Crystal record: RbMgP (P4/nmm)

The starting structure is a calculated one, made by putting other elements into a structure from the Materials Project or the Crystallography Open Database and relaxing it with the learned potential PET-OMat.

How was it computed?
We optimised the atoms and lattice with plane-wave r2SCAN in VASP, keeping the symmetry. We then ran the hybrid HSE06 (VASP) on the result.

Computing times, on virtual CPUs of a shared AMD EPYC server
Method | k-points | One run
r2SCAN (VASP) | 5×5×3 | not given
SCAN (GPAW) | 5×5×3 | 79 s on 2 CPUs
TASK (GPAW) | 5×5×3 | 55 s on 2 CPUs
CAM-B3LYP (VASP) | 3×3×2 | not given
HSE06 (VASP) | 3×3×2 | not given
One run is the wall time to compute the 6-atom cell from scratch, at fixed geometry with those k-points, plus any analysis of its bands, orbitals and charges, which differs between methods.

The formation energy's elemental references include orthorhombic P. For the thermal conductivity, force constants were fitted to randomly displaced supercells, with k-meshes of their own, for the phonons' Boltzmann equation with three-phonon, four-phonon and isotope scattering. The crystal is perfect, ordered and at its 0 K volume, and conduction and scattering by electrons are left out. With r2SCAN or PBEsol, half of about 90 measured crystals came within a fifth and nine in ten within a factor of 2, not counting the softest and most anharmonic, for which no value is given. Where no program gave Born charges under r2SCAN, PBEsol's were used, which in eleven tests changed a value by up to 4%. A learned potential lacks long-range dipole forces, and is typically 10 to 25% from DFT.

Where are the atoms?
Tetragonal, P4/nmm (No. 129, origin choice 1), with a = 4.492 Å, c = 7.942 Å
Mg 2a (0, 0, 0)
P 2c (0, 1/2, 0.173)
Rb 2c (1/2, 0, 0.359)

What does the calculation predict?
Property | Method and value
Band gap (eV) | r2SCAN gives 2.09, HSE06 gives 2.31
Formation energy (eV/atom) | r2SCAN gives −0.782
Volume per atom (Å³) | r2SCAN gives 26.71
Mean lattice thermal conductivity at 300 K (W/(m K)) | r2SCAN gives 3.75

In r2SCAN the gap is indirect; the valence edge is mainly P p; the conduction edge is mainly P s and Rb s. CAM-B3LYP typically makes a semiconductor's gap 2.5 eV too wide. The hybrid CAM-B3LYP in the program VASP disagrees on the band gap, giving 4.92 eV. TASK in the program GPAW disagrees on the band gap, giving 3.42 eV.

What is known of its stability?
At 0 K, r2SCAN finds no imaginary vibration at the zone centre.